Computed properties of CoIrGeSi (Pmn21)

CoIrGeSi was modelled from CoNiGeSi (Pmn21; itself made from NiSi by substitution) by replacing Ni by Ir.

Method
The geometry is from PBEsol (VASP, 500 eV cutoff) under symmetry constraints. Values from the machine-learned potential MACE-MPA-0 and LDA (GPAW) follow a separate relaxation.

Computing times, on virtual CPUs of a shared server
Method | k-points | One run
PBEsol (VASP) | 11×7×6 | not given
LDA (GPAW) | 11×7×6 | 1.9 min on 4 CPUs
r2SCAN (VASP) | 11×7×6 | not given
MACE-MPA-0 | n/a | under 1 s on 1 CPU
One run is the wall time to compute the 8-atom cell from scratch, at fixed geometry with those k-points, plus any analysis of its bands, orbitals and charges, which differs between methods.

The density of states is a broadened average over interpolated bands, and can be 20% or more from the value at the Fermi level itself. The properties listed below are for a state with no moment on Co.

Structure
{"space_group": "Pmn21 (No. 31)", "abc_angstrom": [3.14, 5.48, 6.239], "angles": [90, 90, 90], "sites": [["Si", "2a", 0, 0.948, 0.4335], ["Co", "2a", 0, 0.7567, 0.7996], ["Ir", "2a", 0, 0.2457, 0.6991], ["Ge", "2a", 0, 0.4261, 0.0678]]}

Properties
Method | Formation energy (eV/atom) | Volume per atom (Å³) | Bulk modulus (GPa) | Density of states at E_F (states/eV per atom)
PBEsol | −0.474 | 13.42 | n/a | 0.52
MACE-MPA-0 | −0.446 | 14.00 | 173 | n/a
LDA | −0.479 | 13.27 | n/a | 0.65

It has no band gap in PBEsol, and the states at the Fermi level are mainly Co d and Ir d.

Stability
At 0 K, MACE-MPA-0 finds no imaginary vibration in a supercell of 32 atoms.